Relaxed structures: In2Ga2Al3P7

One point defect at a time was put into In2Ga2Al3P7: In-on-Ga antisite (site 2 of 2); P-on-In antisite (site 1 of 2). The perfect cell has 28 atoms. Its lattice was held, and the atoms relaxed.

In2Ga2Al3P7 (P1), relaxed in r2SCAN (VASP):
28
Lattice="-1.1057 -3.9456 5.4717 -1.1057 3.9456 5.4717 -13.0122 1.9728 -5.4759" pbc="T T T"
Al -11.627 0.001 -2.325
P -11.888 1.973 -1.055
P -7.844 1.971 -0.228
In -0.081 0.001 -0.012
P -4.145 1.973 0.535
In -10.165 -1.973 0.8
In -10.165 1.972 0.8
Al -6.296 1.972 1.556
P -10.516 0 2.318
Al -2.573 1.974 2.321
P -10.516 3.945 2.318
P -6.63 0 2.875
P -6.63 3.945 2.875
Al -12.733 0.001 3.147
P -2.926 0.001 3.606
Ga -8.77 -0.002 3.917
Ga -8.77 3.944 3.917
P -12.994 1.973 4.416
Ga -5.049 0 4.655
Ga -5.049 3.945 4.655
P -8.95 1.971 5.244
In -1.186 0.001 5.46
P -5.251 1.973 6.006
P -1.448 -1.972 7.003
Al -7.402 1.972 7.028
P -1.448 1.974 7.003
Al -3.679 1.974 7.793
P -4.032 0.001 9.078

In2Ga2Al3P7 (P1), relaxed in PBEsol (VASP):
28
Lattice="-1.1028 -3.9385 5.4575 -1.1028 3.9385 5.4575 -12.9875 1.9692 -5.4634" pbc="T T T"
Al -11.602 0 -2.322
P -11.866 1.969 -1.049
P -7.832 1.969 -0.231
In -0.082 0.001 -0.015
P -4.137 1.969 0.527
In -10.143 -1.969 0.796
In -10.143 1.969 0.796
Al -6.284 1.969 1.555
P -10.488 0 2.309
Al -2.568 1.969 2.314
P -10.488 3.938 2.309
P -6.619 0 2.872
P -6.619 3.938 2.872
Al -12.705 0 3.136
P -2.923 0 3.601
Ga -8.754 0 3.908
Ga -8.754 3.938 3.908
P -12.969 1.969 4.409
Ga -5.041 0 4.645
Ga -5.041 3.939 4.645
P -8.935 1.969 5.226
In -1.185 0.001 5.443
P -5.24 1.969 5.985
P -1.442 -1.969 6.979
Al -7.386 1.969 7.012
P -1.442 1.97 6.979
Al -3.671 1.969 7.772
P -4.026 0 9.058

In2Ga2Al3P7 (P1), relaxed in HSE06 (VASP):
28
Lattice="-1.105 -3.9465 5.469 -1.105 3.9465 5.469 -13.0132 1.9732 -5.475" pbc="T T T"
Al -11.629 0 -2.327
P -11.889 1.974 -1.055
P -7.849 1.973 -0.226
In -0.078 0 -0.012
P -4.145 1.973 0.536
In -10.168 -1.974 0.798
In -10.168 1.973 0.798
Al -6.297 1.973 1.555
P -10.517 0 2.311
Al -2.571 1.974 2.32
P -10.517 3.946 2.311
P -6.629 0 2.873
P -6.629 3.946 2.873
Al -12.734 0 3.142
P -2.92 0 3.607
Ga -8.772 -0.001 3.915
Ga -8.772 3.946 3.915
P -12.994 1.974 4.414
Ga -5.046 0 4.653
Ga -5.046 3.946 4.653
P -8.954 1.973 5.243
In -1.183 0 5.457
P -5.25 1.973 6.005
P -1.447 -1.973 6.994
Al -7.402 1.973 7.024
P -1.447 1.974 6.994
Al -3.676 1.974 7.789
P -4.025 0 9.076

A neutral In-on-Ga antisite (site 2 of 2) in In2Ga2Al3P7 (P1), 28-atom cell, relaxed in r2SCAN (VASP):
28
Lattice="-1.1057 -3.9456 5.4717 -1.1057 3.9456 5.4717 -13.0122 1.9728 -5.4759" pbc="T T T"
Al -11.611 -0.001 -2.326
P -11.844 1.975 -1.066
P -7.846 1.982 -0.251
In -0.079 0 -0.012
P -4.163 1.874 0.624
In -10.146 1.975 0.797
Al -6.333 1.972 1.55
Al -2.531 -1.968 2.339
P -10.554 0.002 2.289
Al -2.54 1.971 2.338
P -10.506 3.943 2.312
P -6.762 0 2.79
P -6.63 3.944 2.88
Al -12.745 0.003 3.139
P -2.785 0.001 3.6
Ga -8.84 -0.001 3.894
Ga -8.772 3.943 3.915
P -12.999 1.973 4.409
In -5.065 0 4.666
Ga -5.05 3.944 4.664
P -8.968 1.961 5.223
In -1.11 0.002 5.478
P -5.268 2.071 6.098
In -11.28 1.97 6.264
P -1.438 -1.967 6.991
Al -7.445 1.973 7.021
P -1.421 1.969 6.998
P -4.032 0.001 9.083

A neutral In-on-Ga antisite (site 2 of 2) in In2Ga2Al3P7 (P1), 28-atom cell, relaxed in PBEsol (VASP):
28
Lattice="-1.1028 -3.9385 5.4575 -1.1028 3.9385 5.4575 -12.9875 1.9692 -5.4634" pbc="T T T"
Al -11.585 -0.002 -2.322
P -11.82 1.97 -1.059
P -7.833 1.979 -0.255
In -0.081 -0.001 -0.015
P -4.154 1.87 0.617
In -10.122 1.971 0.793
Al -6.32 1.97 1.549
Al -2.525 -1.968 2.332
P -10.528 0.002 2.278
Al -2.535 1.968 2.332
P -10.478 3.936 2.302
P -6.752 0.001 2.786
P -6.619 3.938 2.877
Al -12.719 0.002 3.129
P -2.781 0 3.596
Ga -8.825 0.001 3.885
Ga -8.755 3.937 3.905
P -12.975 1.968 4.402
In -5.059 0 4.653
Ga -5.042 3.938 4.651
P -8.954 1.959 5.206
In -1.106 0.001 5.462
P -5.256 2.068 6.077
In -11.256 1.967 6.246
P -1.433 -1.965 6.967
Al -7.429 1.968 7.005
P -1.414 1.965 6.975
P -4.027 0 9.063

A neutral In-on-Ga antisite (site 2 of 2) in In2Ga2Al3P7 (P1), 28-atom cell, relaxed in HSE06 (VASP):
28
Lattice="-1.105 -3.9465 5.469 -1.105 3.9465 5.469 -13.0132 1.9732 -5.475" pbc="T T T"
Al -11.614 -0.002 -2.328
P -11.846 1.974 -1.065
P -7.851 1.983 -0.249
In -0.076 0 -0.012
P -4.162 1.878 0.623
In -10.149 1.975 0.795
Al -6.333 1.973 1.55
Al -2.53 -1.97 2.337
P -10.554 0.002 2.283
Al -2.538 1.971 2.337
P -10.509 3.944 2.304
P -6.757 0.001 2.791
P -6.63 3.946 2.878
Al -12.746 0.002 3.135
P -2.783 0 3.6
Ga -8.839 0.001 3.892
Ga -8.774 3.945 3.912
P -12.998 1.973 4.407
In -5.062 0 4.663
Ga -5.047 3.946 4.662
P -8.972 1.963 5.223
In -1.109 0.001 5.474
P -5.267 2.068 6.094
In -11.283 1.971 6.259
P -1.437 -1.968 6.983
Al -7.443 1.974 7.018
P -1.42 1.969 6.989
P -4.025 0 9.08

A neutral P-on-In antisite (site 1 of 2) in In2Ga2Al3P7 (P1), 28-atom cell, relaxed in r2SCAN (VASP):
28
Lattice="-1.1057 -3.9456 5.4717 -1.1057 3.9456 5.4717 -13.0122 1.9728 -5.4759" pbc="T T T"
Al -11.682 -0.014 -2.218
P -11.878 1.973 -0.989
P -7.838 1.961 -0.231
P -0.046 0.005 0.155
P -4.116 1.916 0.43
In -10.135 1.969 0.849
In -10.208 -1.968 0.921
P -14.359 -0.119 1.509
Al -6.253 1.957 1.516
P -14.372 4.07 1.501
Al -2.57 1.943 2.223
P -10.555 0.042 2.412
P -10.574 3.904 2.394
P -6.653 3.938 2.801
P -6.627 0.005 2.864
Al -12.775 0.02 3.263
P -2.911 0 3.573
Ga -8.766 3.93 3.917
Ga -8.757 0.013 3.952
Ga -4.983 3.94 4.479
Ga -5.034 0 4.637
P -13.188 1.978 4.643
P -8.995 1.984 5.277
In -1.193 0.001 5.453
P -5.24 2.025 5.906
Al -7.38 1.986 6.998
Al -3.687 2 7.695
P -4.014 -0.003 8.823

A neutral P-on-In antisite (site 1 of 2) in In2Ga2Al3P7 (P1), 28-atom cell, relaxed in PBEsol (VASP):
28
Lattice="-1.1028 -3.9385 5.4575 -1.1028 3.9385 5.4575 -12.9875 1.9692 -5.4634" pbc="T T T"
Al -11.657 -0.021 -2.234
P -11.854 1.968 -1
P -7.823 1.959 -0.232
P -0.078 0.005 0.093
P -4.105 1.921 0.443
In -10.117 1.964 0.831
In -10.201 -1.965 0.906
P -14.337 -0.113 1.482
Al -6.241 1.954 1.523
P -14.351 4.056 1.475
Al -2.55 1.939 2.229
P -10.528 0.043 2.392
P -10.542 3.895 2.376
P -6.633 3.931 2.811
P -6.617 0.006 2.87
Al -12.75 0.024 3.233
P -2.906 0 3.575
Ga -8.745 0.015 3.942
Ga -8.75 3.923 3.911
Ga -4.976 3.934 4.494
Ga -5.025 0.001 4.634
P -13.163 1.973 4.607
P -8.986 1.979 5.264
In -1.184 0.001 5.44
P -5.229 2.015 5.906
Al -7.369 1.983 6.99
Al -3.665 1.998 7.687
P -3.978 -0.003 8.862
